Relaxed structures: Zn10STe9

One point defect at a time was put into Zn10STe9: Te vacancy (site 5 of 9); Te vacancy (site 6 of 9). The perfect cell has 40 atoms. Its lattice was held, and the atoms relaxed.

Zn10STe9 (P1), relaxed in HSE06:
40
Lattice="-0.5315 -4.3045 7.4177 0.5315 -4.3045 -7.4177 17.5658 2.1523 -0.0133" pbc="T T T"
Zn 0.542 -4.305 -7.407
Zn 14.498 -2.152 -5.179
Te 17.159 -2.153 -4.969
Zn 7.335 -4.304 -4.473
Te 9.963 -4.305 -4.279
Zn 0.525 -2.153 -3.703
S 2.899 -2.152 -3.519
Zn 10.741 -2.153 -2.965
Te 13.382 -2.152 -2.787
Zn 3.535 -4.305 -2.39
Te 6.18 -4.304 -2.095
Zn 14.218 -4.304 -1.51
Zn 14.218 0 -1.51
Te 16.856 -4.305 -1.346
Te 16.856 0 -1.346
Zn 6.963 -6.457 -0.757
Zn 6.963 -2.152 -0.757
Te 9.632 -6.457 -0.565
Te 9.632 -2.153 -0.565
Zn 0.011 -4.305 0.011
Te 2.631 -4.305 0.186
Te 2.631 0 0.186
Zn 10.5 -4.305 0.719
Zn 10.5 0 0.719
Te 13.157 -4.304 0.917
Te 13.157 0.001 0.917
Zn 3.273 -6.457 1.656
Te 5.944 -6.456 1.686
Zn 3.273 -2.152 1.656
Te 5.944 -2.152 1.686
Zn 13.966 -2.152 2.239
Te 16.627 -2.153 2.448
Zn 6.804 -4.304 2.945
Te 9.431 -4.305 3.138
Zn -0.006 -2.153 3.715
S 2.368 -2.152 3.899
Zn 10.209 -2.153 4.453
Te 12.85 -2.152 4.631
Zn 3.004 -4.305 5.027
Te 5.648 -4.304 5.323

Zn10STe9 (P1), relaxed in PBEsol:
40
Lattice="-0.5271 -4.2514 7.3196 0.5271 -4.2514 -7.3196 17.3342 2.1257 -0.0192" pbc="T T T"
Zn 0.537 -4.253 -7.307
Zn 14.308 -2.124 -5.113
Te 16.934 -2.126 -4.906
Zn 7.245 -4.251 -4.418
Te 9.837 -4.252 -4.227
Zn 0.524 -2.126 -3.653
S 2.865 -2.126 -3.469
Zn 10.596 -2.126 -2.926
Te 13.203 -2.124 -2.753
Zn 3.484 -4.252 -2.367
Te 6.098 -4.251 -2.073
Zn 14.034 -4.25 -1.498
Zn 14.034 0.001 -1.498
Te 16.637 -4.253 -1.335
Te 16.637 -0.001 -1.335
Zn 6.865 -6.377 -0.75
Zn 6.865 -2.126 -0.75
Te 9.499 -6.378 -0.559
Te 9.499 -2.127 -0.559
Zn 0.01 -4.253 0.013
Te 2.6 -4.251 0.183
Te 2.6 0 0.183
Zn 10.365 -4.253 0.702
Zn 10.365 -0.001 0.702
Te 12.987 -4.25 0.899
Te 12.987 0.001 0.899
Zn 3.225 -6.377 1.637
Zn 3.225 -2.125 1.637
Te 5.863 -6.377 1.663
Te 5.863 -2.125 1.663
Zn 13.781 -2.124 2.206
Te 16.407 -2.126 2.414
Zn 6.718 -4.251 2.902
Te 9.31 -4.252 3.092
Zn -0.003 -2.126 3.667
S 2.338 -2.126 3.85
Zn 10.069 -2.126 4.393
Te 12.676 -2.124 4.567
Zn 2.957 -4.252 4.953
Te 5.571 -4.251 5.247

Zn10STe9 (P1), relaxed in r2SCAN:
40
Lattice="-0.5297 -4.2831 7.3784 0.5297 -4.2831 -7.3784 17.4712 2.1415 -0.0156" pbc="T T T"
Zn 0.539 -4.284 -7.367
Zn 14.421 -2.141 -5.152
Te 17.068 -2.142 -4.944
Zn 7.299 -4.283 -4.45
Te 9.912 -4.283 -4.258
Zn 0.524 -2.142 -3.682
S 2.883 -2.142 -3.501
Zn 10.682 -2.141 -2.95
Te 13.309 -2.141 -2.773
Zn 3.514 -4.283 -2.381
Te 6.146 -4.283 -2.086
Zn 14.142 -4.282 -1.505
Zn 14.142 0.001 -1.505
Te 16.765 -4.284 -1.34
Te 16.765 -0.001 -1.34
Zn 6.923 -6.425 -0.754
Zn 6.923 -2.141 -0.754
Te 9.579 -6.425 -0.563
Te 9.579 -2.142 -0.563
Zn 0.009 -4.284 0.011
Te 2.616 -4.283 0.185
Te 2.616 0 0.185
Zn 10.445 -4.284 0.713
Zn 10.445 -0.001 0.713
Te 13.088 -4.282 0.91
Te 13.088 0.001 0.91
Zn 3.255 -6.424 1.648
Zn 3.255 -2.141 1.648
Te 5.913 -6.424 1.677
Te 5.913 -2.141 1.677
Zn 13.891 -2.141 2.226
Te 16.538 -2.142 2.434
Zn 6.769 -4.283 2.928
Te 9.382 -4.283 3.12
Zn -0.006 -2.142 3.696
S 2.354 -2.142 3.878
Zn 10.152 -2.141 4.429
Te 12.779 -2.141 4.605
Zn 2.984 -4.283 4.997
Te 5.616 -4.283 5.292

Zn10STe9 (P1), relaxed in r2SCAN+rVV10:
40
Lattice="-0.5279 -4.2604 7.339 0.5279 -4.2604 -7.339 17.3833 2.1302 -0.0176" pbc="T T T"
Zn 0.537 -4.261 -7.327
Zn 14.35 -2.129 -5.125
Te 16.983 -2.131 -4.918
Zn 7.265 -4.26 -4.428
Te 9.864 -4.26 -4.238
Zn 0.524 -2.131 -3.661
S 2.873 -2.13 -3.479
Zn 10.627 -2.13 -2.933
Te 13.24 -2.129 -2.759
Zn 3.493 -4.261 -2.372
Te 6.113 -4.26 -2.078
Zn 14.072 -4.26 -1.499
Zn 14.072 0.001 -1.499
Te 16.682 -4.261 -1.336
Te 16.682 -0.001 -1.336
Zn 6.885 -6.391 -0.752
Zn 6.885 -2.13 -0.752
Te 9.527 -6.391 -0.561
Te 9.527 -2.131 -0.561
Zn 0.009 -4.261 0.012
Te 2.606 -4.26 0.183
Te 2.606 0 0.183
Zn 10.394 -4.261 0.706
Zn 10.394 -0.001 0.706
Te 13.023 -4.26 0.904
Te 13.023 0.001 0.904
Zn 3.237 -6.39 1.641
Zn 3.237 -2.13 1.641
Te 5.881 -6.39 1.667
Te 5.881 -2.13 1.667
Zn 13.822 -2.129 2.214
Te 16.455 -2.131 2.421
Zn 6.737 -4.26 2.911
Te 9.336 -4.26 3.101
Zn -0.004 -2.131 3.678
S 2.345 -2.13 3.86
Zn 10.099 -2.13 4.406
Te 12.712 -2.129 4.58
Zn 2.965 -4.261 4.967
Te 5.585 -4.26 5.261

A neutral Te vacancy (site 5 of 9) in Zn10STe9 (P1), 40-atom cell, relaxed in HSE06:
39
Lattice="-0.5315 -4.3045 7.4177 0.5315 -4.3045 -7.4177 17.5658 2.1523 -0.0133" pbc="T T T"
Zn 17.424 -2.15 -6.818
Zn 15.169 -2.151 -5.653
Zn 7.359 -4.304 -4.473
Te 9.989 -4.307 -4.357
S 2.909 -2.145 -3.406
Te 13.572 -2.151 -3.21
Zn 10.893 -2.145 -3.121
Zn 3.546 -4.304 -2.269
Te 6.196 -4.301 -2.085
Zn 14.155 -4.192 -1.687
Zn 14.165 -0.115 -1.689
Te 16.793 -4.333 -1.273
Te 16.796 0.03 -1.269
Zn 7.038 -2.158 -0.751
Zn 6.976 -6.448 -0.729
Te 9.722 -2.146 -0.69
Te 9.639 -6.457 -0.622
Zn 0.047 -4.305 -0.043
Te 2.637 -4.304 0.269
Te 2.256 -0.001 0.383
Zn 10.546 -0.001 0.642
Zn 10.524 -4.298 0.65
Te 13.191 -4.323 0.773
Te 13.205 0.014 0.77
Zn 3.228 -6.509 1.704
Te 5.901 -6.47 1.703
Zn 3.248 -2.1 1.698
Te 5.932 -2.14 1.682
Zn 13.842 -2.155 2.118
Te 16.594 -2.151 2.415
Zn 6.747 -4.306 2.965
Te 9.404 -4.304 3.065
Zn 0.105 -6.07 4.039
Zn 0.114 -2.537 4.038
S 2.388 -2.162 4.009
Zn 10.216 -2.161 4.382
Te 12.855 -2.156 4.551
Zn 2.961 -4.31 5.304
Te 5.611 -4.306 5.39

A neutral Te vacancy (site 5 of 9) in Zn10STe9 (P1), 40-atom cell, relaxed in PBEsol:
39
Lattice="-0.5271 -4.2514 7.3196 0.5271 -4.2514 -7.3196 17.3342 2.1257 -0.0192" pbc="T T T"
Zn 17.214 -2.123 -6.704
Zn 14.997 -2.124 -5.574
Zn 7.27 -4.25 -4.42
Te 9.867 -4.254 -4.303
S 2.873 -2.122 -3.362
Te 13.416 -2.124 -3.197
Zn 10.765 -2.116 -3.09
Zn 3.493 -4.25 -2.249
Te 6.118 -4.247 -2.066
Zn 13.973 -4.138 -1.671
Zn 13.986 -0.117 -1.674
Te 16.571 -4.299 -1.244
Te 16.575 0.049 -1.239
Zn 6.951 -2.129 -0.75
Zn 6.874 -6.369 -0.724
Te 9.608 -2.117 -0.69
Te 9.506 -6.378 -0.616
Zn 0.045 -4.252 -0.051
Te 2.608 -4.251 0.267
Te 2.196 -0.002 0.384
Zn 10.385 -4.246 0.639
Zn 10.414 0.002 0.629
Te 13.023 -4.283 0.764
Te 13.043 0.025 0.76
Zn 3.176 -6.431 1.687
Te 5.816 -6.391 1.677
Zn 3.2 -2.071 1.68
Te 5.854 -2.11 1.651
Zn 13.659 -2.13 2.088
Te 16.359 -2.124 2.363
Zn 6.646 -4.252 2.927
Te 9.274 -4.253 3.02
Zn 0.096 -5.992 3.979
Zn 0.107 -2.509 3.979
S 2.361 -2.132 3.955
Zn 10.078 -2.138 4.323
Te 12.683 -2.13 4.494
Zn 2.888 -4.259 5.225
Te 5.52 -4.254 5.317

A neutral Te vacancy (site 5 of 9) in Zn10STe9 (P1), 40-atom cell, relaxed in r2SCAN:
39
Lattice="-0.5297 -4.2831 7.3784 0.5297 -4.2831 -7.3784 17.4712 2.1415 -0.0156" pbc="T T T"
Zn 17.33 -2.14 -6.776
Zn 15.108 -2.14 -5.634
Zn 7.323 -4.283 -4.449
Te 9.939 -4.286 -4.335
S 2.892 -2.134 -3.387
Te 13.509 -2.14 -3.202
Zn 10.842 -2.133 -3.11
Zn 3.525 -4.282 -2.26
Te 6.164 -4.28 -2.076
Zn 14.078 -4.17 -1.682
Zn 14.09 -0.115 -1.684
Te 16.702 -4.313 -1.269
Te 16.705 0.031 -1.265
Zn 6.934 -6.417 -0.726
Zn 7.001 -2.146 -0.749
Te 9.675 -2.134 -0.689
Te 9.584 -6.425 -0.622
Zn 0.046 -4.284 -0.046
Te 2.623 -4.282 0.27
Te 2.235 -0.001 0.396
Zn 10.466 -4.277 0.644
Zn 10.491 0 0.636
Te 13.121 -4.304 0.767
Te 13.138 0.016 0.763
Zn 3.21 -6.474 1.702
Te 5.869 -6.439 1.695
Zn 3.23 -2.091 1.695
Te 5.902 -2.128 1.673
Zn 13.767 -2.145 2.103
Te 16.5 -2.14 2.394
Zn 6.707 -4.284 2.952
Te 9.351 -4.284 3.047
Zn 0.105 -6.034 4.015
Zn 0.113 -2.529 4.015
S 2.374 -2.15 3.989
Zn 10.16 -2.152 4.356
Te 12.784 -2.146 4.525
Zn 2.929 -4.289 5.28
Te 5.572 -4.285 5.363

A neutral Te vacancy (site 5 of 9) in Zn10STe9 (P1), 40-atom cell, relaxed in r2SCAN+rVV10:
39
Lattice="-0.5279 -4.2604 7.339 0.5279 -4.2604 -7.339 17.3833 2.1302 -0.0176" pbc="T T T"
Zn 17.275 -2.127 -6.71
Zn 15.057 -2.127 -5.57
Zn 7.291 -4.258 -4.429
Te 9.893 -4.261 -4.313
S 2.871 -2.126 -3.374
Te 13.454 -2.129 -3.185
Zn 10.797 -2.121 -3.094
Zn 3.501 -4.259 -2.258
Te 6.131 -4.256 -2.071
Zn 14.009 -4.153 -1.668
Zn 14.022 -0.111 -1.669
Te 16.62 -4.303 -1.26
Te 16.622 0.045 -1.256
Zn 6.973 -2.135 -0.751
Zn 6.892 -6.383 -0.726
Te 9.636 -2.123 -0.687
Te 9.529 -6.391 -0.617
Zn 0.04 -4.26 -0.059
Te 2.61 -4.26 0.263
Te 2.221 -0.002 0.392
Zn 10.416 -4.259 0.645
Zn 10.445 0.004 0.633
Te 13.06 -4.294 0.771
Te 13.078 0.029 0.767
Zn 3.191 -6.437 1.693
Te 5.836 -6.403 1.683
Zn 3.217 -2.083 1.685
Te 5.875 -2.116 1.658
Zn 13.693 -2.134 2.09
Te 16.406 -2.128 2.365
Zn 6.67 -4.261 2.938
Te 9.302 -4.262 3.033
Zn 0.085 -6.021 3.97
Zn 0.097 -2.5 3.972
S 2.358 -2.138 3.962
Zn 10.105 -2.14 4.336
Te 12.716 -2.135 4.503
Zn 2.896 -4.269 5.241
Te 5.532 -4.264 5.332

A neutral Te vacancy (site 6 of 9) in Zn10STe9 (P1), 40-atom cell, relaxed in HSE06:
39
Lattice="-0.5315 -4.3045 7.4177 0.5315 -4.3045 -7.4177 17.5658 2.1523 -0.0133" pbc="T T T"
Zn 14.536 -2.153 -5.182
Te 17.19 -2.152 -5.021
Te 9.693 -4.304 -4.205
Zn 6.105 -4.302 -3.919
S 2.903 -2.058 -3.657
Zn 10.753 -2.251 -3.006
Te 13.389 -2.159 -2.797
Zn 4.001 -4.301 -2.611
Zn 14.25 -4.31 -1.537
Zn 14.2 0.007 -1.522
Te 16.887 -4.326 -1.435
Te 16.854 0.022 -1.435
Te 9.724 -6.467 -0.524
Te 9.724 -2.143 -0.515
Zn 7.177 -6.898 -0.366
Zn 7.178 -1.71 -0.361
Zn 0.099 -4.299 -0.161
Te 2.75 -4.303 -0.103
Te 2.661 -0.003 0.126
Zn 10.52 -4.308 0.805
Te 13.181 -4.313 0.899
Zn 10.491 0.003 0.935
Te 13.154 0.007 0.928
Zn 3.227 -6.36 1.52
Zn 3.234 -2.252 1.52
Te 5.901 -6.455 1.825
Te 5.904 -2.151 1.831
Zn 14.015 -2.153 2.197
Te 16.675 -2.149 2.29
Zn 6.882 -4.305 3.015
Te 9.477 -4.306 3.212
Zn 0.012 -6.422 3.623
Zn 0.024 -2.185 3.619
S 2.38 -2.25 3.76
Zn 10.23 -2.053 4.403
Te 12.87 -2.144 4.593
Zn 2.869 -4.307 4.906
Te 5.62 -4.307 5.364
Zn -0.496 -4.31 7.374

A neutral Te vacancy (site 6 of 9) in Zn10STe9 (P1), 40-atom cell, relaxed in PBEsol:
39
Lattice="-0.5271 -4.2514 7.3196 0.5271 -4.2514 -7.3196 17.3342 2.1257 -0.0192" pbc="T T T"
Zn 14.34 -2.13 -5.109
Te 16.965 -2.129 -4.958
Te 9.458 -4.251 -4.104
Zn 6.186 -4.246 -3.815
S 2.889 -2.064 -3.604
Zn 10.585 -2.227 -2.952
Te 13.191 -2.137 -2.759
Zn 4.019 -4.251 -2.624
Zn 14.066 -4.256 -1.519
Zn 13.975 0.007 -1.489
Te 16.671 -4.27 -1.424
Te 16.608 0.019 -1.423
Te 9.592 -6.388 -0.505
Te 9.588 -2.118 -0.498
Zn 7.059 -6.803 -0.401
Zn 7.058 -1.699 -0.398
Zn 0.115 -4.241 -0.163
Te 2.737 -4.25 -0.129
Te 2.626 -0.006 0.11
Zn 10.389 -4.255 0.8
Te 13.018 -4.257 0.889
Te 12.936 0.004 0.936
Zn 10.282 0 0.953
Zn 3.184 -6.283 1.488
Zn 3.2 -2.225 1.487
Te 5.819 -6.392 1.788
Te 5.828 -2.106 1.795
Zn 13.844 -2.122 2.173
Te 16.479 -2.116 2.26
Zn 6.788 -4.252 2.922
Te 9.351 -4.252 3.174
Zn 0.02 -6.35 3.583
Zn 0.049 -2.147 3.579
S 2.382 -2.194 3.713
Zn 10.07 -2.024 4.358
Te 12.683 -2.112 4.529
Zn 2.845 -4.257 4.83
Te 5.537 -4.253 5.243
Zn -0.496 -4.262 7.271

A neutral Te vacancy (site 6 of 9) in Zn10STe9 (P1), 40-atom cell, relaxed in r2SCAN:
39
Lattice="-0.5297 -4.2831 7.3784 0.5297 -4.2831 -7.3784 17.4712 2.1415 -0.0156" pbc="T T T"
Zn 14.457 -2.143 -5.154
Te 17.099 -2.142 -4.996
Te 9.633 -4.282 -4.175
Zn 6.076 -4.28 -3.889
S 2.891 -2.055 -3.636
Zn 10.693 -2.239 -2.987
Te 13.316 -2.149 -2.782
Zn 3.993 -4.28 -2.611
Zn 14.174 -4.289 -1.53
Zn 14.12 0.007 -1.512
Te 16.798 -4.304 -1.429
Te 16.762 0.021 -1.429
Te 9.668 -6.433 -0.523
Te 9.666 -2.134 -0.514
Zn 7.132 -6.866 -0.37
Zn 7.132 -1.698 -0.365
Zn 0.106 -4.277 -0.163
Te 2.744 -4.282 -0.111
Te 2.643 -0.004 0.126
Zn 10.465 -4.287 0.799
Te 13.113 -4.291 0.893
Zn 10.42 0.002 0.93
Te 13.076 0.006 0.924
Zn 3.212 -6.327 1.51
Zn 3.22 -2.242 1.511
Te 5.87 -6.428 1.817
Te 5.873 -2.135 1.822
Zn 13.943 -2.141 2.184
Te 16.593 -2.137 2.275
Zn 6.844 -4.284 2.991
Te 9.426 -4.284 3.194
Zn 0.013 -6.391 3.606
Zn 0.028 -2.172 3.602
S 2.371 -2.232 3.741
Zn 10.174 -2.044 4.381
Te 12.801 -2.133 4.567
Zn 2.854 -4.286 4.88
Te 5.584 -4.285 5.325
Zn -0.497 -4.289 7.334

A neutral Te vacancy (site 6 of 9) in Zn10STe9 (P1), 40-atom cell, relaxed in r2SCAN+rVV10:
39
Lattice="-0.5279 -4.2604 7.339 0.5279 -4.2604 -7.339 17.3833 2.1302 -0.0176" pbc="T T T"
Zn 14.379 -2.135 -5.121
Te 17.01 -2.133 -4.969
Te 9.502 -4.261 -4.111
Zn 6.233 -4.255 -3.816
S 2.898 -2.068 -3.61
Zn 10.615 -2.225 -2.956
Te 13.227 -2.142 -2.765
Zn 4.07 -4.259 -2.612
Zn 14.103 -4.265 -1.521
Zn 14.016 0.006 -1.492
Te 16.715 -4.278 -1.425
Te 16.654 0.018 -1.423
Te 9.606 -6.398 -0.508
Te 9.599 -2.126 -0.501
Zn 7.066 -6.802 -0.415
Zn 7.063 -1.719 -0.412
Zn 0.118 -4.25 -0.163
Te 2.748 -4.258 -0.129
Te 2.627 -0.005 0.114
Zn 10.419 -4.263 0.801
Te 13.054 -4.265 0.893
Zn 10.309 0 0.95
Te 12.97 0.003 0.937
Zn 3.189 -6.295 1.495
Zn 3.203 -2.229 1.495
Te 5.834 -6.404 1.784
Te 5.841 -2.113 1.791
Zn 13.888 -2.125 2.18
Te 16.53 -2.122 2.269
Zn 6.802 -4.261 2.926
Te 9.372 -4.262 3.179
Zn 0.024 -6.367 3.598
Zn 0.051 -2.148 3.592
S 2.389 -2.196 3.728
Zn 10.102 -2.035 4.373
Te 12.72 -2.117 4.542
Zn 2.849 -4.265 4.845
Te 5.553 -4.262 5.257
Zn -0.501 -4.27 7.292
